Cubic PtAgCuAl from first principles

PtAgCuAl was modelled from NiAgCuAl (F-43m; itself made from Cu3Al by substitution) by replacing Ni by Pt.

PBEsol: plane-wave DFT (GPAW), gave the structure
SevenNet-0: machine-learned potential, relaxed for itself
PBE: plane-wave DFT (Quantum ESPRESSO), relaxed for itself

Computing times, on virtual CPUs of a shared server
Method | k-points | One run
PBEsol (GPAW) | 10×10×10 | 91 s on 2 CPUs
PBE (Quantum ESPRESSO) | 10×10×10 | not given
MS2 (VASP) | 10×10×10 | not given
SevenNet-0 | n/a | under 1 s on 1 CPU
One run is the wall time to compute the 4-atom cell from scratch, at fixed geometry with those k-points, plus any analysis of its bands, orbitals and charges, which differs between methods.

A machine-learned potential finds that this structure, once disturbed, distorts and gains at least 44 meV per atom. The density of states is a broadened average over interpolated bands, and can be 20% or more from the value at the Fermi level itself. The Fermi velocity is from interpolated bands, which at times puts it 10 to 20% too low.

The crystal is cubic (F-43m). Its primitive cell in fractional coordinates:
a, b, c = 4.341, 4.341, 4.341 Å; α, β, γ = 60°, 60°, 60°
Al 0 0 0
Pt 0.75 0.75 0.75
Cu 0.25 0.25 0.25
Ag 0.5 0.5 0.5

Method | Formation energy (eV/atom) | Volume per atom (Å³) | Density of states at E_F (states/eV per atom) | Mean Fermi velocity (10⁵ m/s)
PBEsol | −0.311 | 14.47 | 0.31 | 10.8
SevenNet-0 | −0.344 | 14.98 | n/a | n/a
PBE | −0.295 | 14.99 | 0.32 | 10.6

It has no band gap in PBEsol.

At 0 K, SevenNet-0 finds it unstable against strain.